Computed properties of YCoP2 (I-4m2)

YCoP2 was derived from YNiP2 (I-4m2) by replacing Ni by Co.

The geometry is from PBEsol (our DFT code, 420 eV cutoff) under symmetry constraints. Values from the hybrid HSE06 (our DFT code), the machine-learned potential PET-OMat-S and r2SCAN (VASP) follow a separate relaxation.

Computing times, on virtual CPUs of a shared AMD EPYC server
Method | k-points | One run
PBEsol (our DFT code) | 10×10×10 | 33 s on 1 CPU
TM (VASP) | 10×10×10 | not given
r2SCAN (VASP) | 10×10×10 | not given
HSE06 (our DFT code) | 8×8×8 | 96 s on 2 CPUs
RPA@r2SCAN (VASP) | n/a | not given
PET-OMat-S | n/a | under 1 s on 1 CPU
PBEsol+DMFT (w2dynamics) | 14×14×14 | not given
One run is the wall time to compute the 4-atom cell from scratch, at fixed geometry with those k-points, plus any analysis of its bands, orbitals and charges, which differs between methods. The RPA's time for a cell covers about twenty starts of its program, on the primitive cell and several k-meshes, which count as one run. DMFT's k-points and times are for primitive cells, which can have fewer atoms, and one run covers its bands and all the iterations of its loop.

The properties listed below are for a state with no moment on Co. The formation energy's elemental references include orthorhombic P. HSE06 tends to make a metal's bands too wide and its moments too large, so a GGA is often nearer to measurement. The density of states is a broadened average over interpolated bands, and can be 20% or more from the value at the Fermi level itself.

The crystal is tetragonal (I-4m2). Its primitive cell in JSON:
{"lattice_angstrom": [[0.0, -3.7576, 0.0], [-3.7576, 0.0, 0.0], [1.8788, -1.8788, -4.5289]], "species": ["P", "P", "Co", "Y"], "fractional": [[0.3683, 0.6317, 0.2634], [0.6317, 0.3683, 0.7366], [0.25, 0.25, 0.5], [0.0, 0.0, 0.0]]}

Property | PBEsol | HSE06 | PET-OMat-S | r2SCAN
Formation energy (eV/atom) | −1.083 | −0.909 | −1.006 | −1.036
Volume per atom (Å³) | 15.99 | 16.11 | 16.51 | 16.37
Bulk modulus (GPa) | 140 | 139 | 124 | n/a
Density of states at E_F (states/eV per atom) | 0.69 | 0.42 | n/a | 0.68
Shear modulus (GPa) | 83 | 82 | 76 | n/a
Debye temperature from elasticity (K) | 513 | 511 | 491 | n/a
Highest phonon at Γ (cm⁻¹) | 415 | 390 | 392 | 395

It has no band gap in PBEsol, and the states at the Fermi level are mainly Co d, P p and Y d. It has none in HSE06 either. Dynamical mean-field theory (PBEsol+DMFT in w2dynamics; U = 7.3 eV and J = 0.88 eV on Co d; a static U of 2 eV on P p) describes the paramagnet at 600 K. Such results depend on U and J, and some true Mott insulators stay metals. The paramagnet is a Fermi liquid. It has a mass enhancement of 1.3 and no large unscreened d moment.

At 0 K, PBEsol finds no imaginary vibration at the zone centre. The RPA's numerical error is about 5 meV per atom in a crystal with a clear gap and 15 in one without, or at times three times that, so it doesn't resolve smaller differences. Its formation energies count from magnetic elements whose own energies can be 0.1 to 0.2 eV per atom off. In RPA@r2SCAN (VASP), at the PBEsol geometry and so with some strain energy, this crystal's formation energy from the elements is −0.962 eV/atom.